Relaxed structures: Sc4Ru3Pd

In Sc4Ru3Pd, one Pd atom in 4 was replaced by Cu, Ag or Pt. All runs used one cell of 32 atoms, in which the atoms and the lattice relaxed.

Sc4Ru3Pd (P4/mmm), relaxed in HSE06:
{"group": "P4/mmm", "cell": {"a": 4.533, "c": 6.428}, "sites": [["Pd", "1d", 0.5, 0.5, 0.5], ["Ru", "1a", 0, 0, 0], ["Ru", "1b", 0, 0, 0.5], ["Ru", "1c", 0.5, 0.5, 0], ["Sc", "4i", 0, 0.5, 0.2426]]}

Sc4Ru3Pd (P4/mmm), relaxed in HISS:
{"group": "P4/mmm", "cell": {"a": 4.53, "c": 6.423}, "sites": [["Pd", "1d", 0.5, 0.5, 0.5], ["Ru", "1a", 0, 0, 0], ["Ru", "1b", 0, 0, 0.5], ["Ru", "1c", 0.5, 0.5, 0], ["Sc", "4i", 0, 0.5, 0.242]]}

Cu substituting for Pd in Sc4Ru3Pd (P4/mmm), 1 in 4, relaxed in r2SCAN:
{"group": "I4/mmm", "cell": {"a": 9.07, "c": 12.85}, "sites": [["Cu", "2b", 0, 0, 0.5], ["Pd", "2a", 0, 0, 0], ["Pd", "4c", 0, 0.5, 0], ["Ru", "4d", 0, 0.5, 0.25], ["Ru", "4e", 0, 0, 0.2508], ["Ru", "8f", 0.25, 0.25, 0.25], ["Ru", "8h", 0.2491, 0.2491, 0.5], ["Sc", "16n", 0, 0.2495, 0.3721], ["Sc", "16n", 0, 0.2505, 0.1286]]}

Cu substituting for Pd in Sc4Ru3Pd (P4/mmm), 1 in 4, relaxed in PBEsol:
{"group": "I4/mmm", "cell": {"a": 8.993, "c": 12.739}, "sites": [["Cu", "2b", 0, 0, 0.5], ["Pd", "2a", 0, 0, 0], ["Pd", "4c", 0, 0.5, 0], ["Ru", "4d", 0, 0.5, 0.25], ["Ru", "4e", 0, 0, 0.2507], ["Ru", "8f", 0.25, 0.25, 0.25], ["Ru", "8h", 0.2492, 0.2492, 0.5], ["Sc", "16n", 0, 0.2495, 0.3722], ["Sc", "16n", 0, 0.2505, 0.1285]]}

Cu substituting for Pd in Sc4Ru3Pd (P4/mmm), 1 in 4, relaxed in HSE06:
{"group": "I4/mmm", "cell": {"a": 9.063, "c": 12.849}, "sites": [["Cu", "2b", 0, 0, 0.5], ["Pd", "2a", 0, 0, 0], ["Pd", "4c", 0, 0.5, 0], ["Ru", "4d", 0, 0.5, 0.25], ["Ru", "4e", 0, 0, 0.2505], ["Ru", "8f", 0.25, 0.25, 0.25], ["Ru", "8h", 0.2492, 0.2492, 0.5], ["Sc", "16n", 0, 0.2499, 0.3713], ["Sc", "16n", 0, 0.2504, 0.1291]]}

Cu substituting for Pd in Sc4Ru3Pd (P4/mmm), 1 in 4, relaxed in HISS:
{"group": "I4/mmm", "cell": {"a": 9.056, "c": 12.842}, "sites": [["Cu", "2b", 0, 0, 0.5], ["Pd", "2a", 0, 0, 0], ["Pd", "4c", 0, 0.5, 0], ["Ru", "4d", 0, 0.5, 0.25], ["Ru", "4e", 0, 0, 0.2504], ["Ru", "8f", 0.25, 0.25, 0.25], ["Ru", "8h", 0.2493, 0.2493, 0.5], ["Sc", "16n", 0, 0.2498, 0.3711], ["Sc", "16n", 0, 0.2504, 0.1293]]}

Ag substituting for Pd in Sc4Ru3Pd (P4/mmm), 1 in 4, relaxed in r2SCAN:
{"group": "I4/mmm", "cell": {"a": 9.093, "c": 12.9}, "sites": [["Ag", "2b", 0, 0, 0.5], ["Pd", "2a", 0, 0, 0], ["Pd", "4c", 0, 0.5, 0], ["Ru", "4d", 0, 0.5, 0.25], ["Ru", "4e", 0, 0, 0.25], ["Ru", "8f", 0.25, 0.25, 0.25], ["Ru", "8h", 0.2497, 0.2497, 0.5], ["Sc", "16n", 0, 0.2495, 0.1279], ["Sc", "16n", 0, 0.253, 0.3699]]}

Ag substituting for Pd in Sc4Ru3Pd (P4/mmm), 1 in 4, relaxed in PBEsol:
{"group": "I4/mmm", "cell": {"a": 9.015, "c": 12.787}, "sites": [["Ag", "2b", 0, 0, 0.5], ["Pd", "2a", 0, 0, 0], ["Pd", "4c", 0, 0.5, 0], ["Ru", "4d", 0, 0.5, 0.25], ["Ru", "4e", 0, 0, 0.25], ["Ru", "8f", 0.25, 0.25, 0.25], ["Ru", "8h", 0.2497, 0.2497, 0.5], ["Sc", "16n", 0, 0.2495, 0.1278], ["Sc", "16n", 0, 0.2529, 0.3701]]}

Ag substituting for Pd in Sc4Ru3Pd (P4/mmm), 1 in 4, relaxed in HSE06:
{"group": "I4/mmm", "cell": {"a": 9.083, "c": 12.899}, "sites": [["Ag", "2b", 0, 0, 0.5], ["Pd", "2a", 0, 0, 0], ["Pd", "4c", 0, 0.5, 0], ["Ru", "4d", 0, 0.5, 0.25], ["Ru", "4e", 0, 0, 0.2499], ["Ru", "8f", 0.25, 0.25, 0.25], ["Ru", "8h", 0.2497, 0.2497, 0.5], ["Sc", "16n", 0, 0.2495, 0.1284], ["Sc", "16n", 0, 0.253, 0.3693]]}

Ag substituting for Pd in Sc4Ru3Pd (P4/mmm), 1 in 4, relaxed in HISS:
{"group": "I4/mmm", "cell": {"a": 9.076, "c": 12.893}, "sites": [["Ag", "2b", 0, 0, 0.5], ["Pd", "2a", 0, 0, 0], ["Pd", "4c", 0, 0.5, 0], ["Ru", "4d", 0, 0.5, 0.25], ["Ru", "4e", 0, 0, 0.2499], ["Ru", "8f", 0.25, 0.25, 0.25], ["Ru", "8h", 0.2497, 0.2497, 0.5], ["Sc", "16n", 0, 0.2494, 0.1286], ["Sc", "16n", 0, 0.253, 0.3691]]}

Pt substituting for Pd in Sc4Ru3Pd (P4/mmm), 1 in 4, relaxed in r2SCAN:
{"group": "I4/mmm", "cell": {"a": 9.074, "c": 12.859}, "sites": [["Pd", "2a", 0, 0, 0], ["Pd", "4c", 0, 0.5, 0], ["Pt", "2b", 0, 0, 0.5], ["Ru", "4d", 0, 0.5, 0.25], ["Ru", "4e", 0, 0, 0.2499], ["Ru", "8f", 0.25, 0.25, 0.25], ["Ru", "8h", 0.2499, 0.2499, 0], ["Sc", "16n", 0, 0.2496, 0.372], ["Sc", "16n", 0, 0.2501, 0.1283]]}

Pt substituting for Pd in Sc4Ru3Pd (P4/mmm), 1 in 4, relaxed in PBEsol:
{"group": "I4/mmm", "cell": {"a": 8.998, "c": 12.747}, "sites": [["Pd", "2a", 0, 0, 0], ["Pd", "4c", 0, 0.5, 0], ["Pt", "2b", 0, 0, 0.5], ["Ru", "4d", 0, 0.5, 0.25], ["Ru", "4e", 0, 0, 0.25], ["Ru", "8f", 0.25, 0.25, 0.25], ["Ru", "8h", 0.2499, 0.2499, 0], ["Sc", "16n", 0, 0.2497, 0.3721], ["Sc", "16n", 0, 0.2501, 0.1282]]}

Pt substituting for Pd in Sc4Ru3Pd (P4/mmm), 1 in 4, relaxed in HSE06:
{"group": "I4/mmm", "cell": {"a": 9.063, "c": 12.849}, "sites": [["Pd", "2a", 0, 0, 0], ["Pd", "4c", 0, 0.5, 0], ["Pt", "2b", 0, 0, 0.5], ["Ru", "4d", 0, 0.5, 0.25], ["Ru", "4e", 0, 0, 0.2501], ["Ru", "8f", 0.25, 0.25, 0.25], ["Ru", "8h", 0.2499, 0.2499, 0.5], ["Sc", "16n", 0, 0.2495, 0.3716], ["Sc", "16n", 0, 0.25, 0.1287]]}

Pt substituting for Pd in Sc4Ru3Pd (P4/mmm), 1 in 4, relaxed in HISS:
{"group": "I4/mmm", "cell": {"a": 9.056, "c": 12.835}, "sites": [["Pd", "2a", 0, 0, 0], ["Pd", "4c", 0, 0.5, 0], ["Pt", "2b", 0, 0, 0.5], ["Ru", "4d", 0, 0.5, 0.25], ["Ru", "4e", 0, 0, 0.2502], ["Ru", "8f", 0.25, 0.25, 0.25], ["Ru", "8h", 0.2498, 0.2498, 0.5], ["Sc", "16n", 0, 0.2493, 0.3715], ["Sc", "16n", 0, 0.25, 0.129]]}
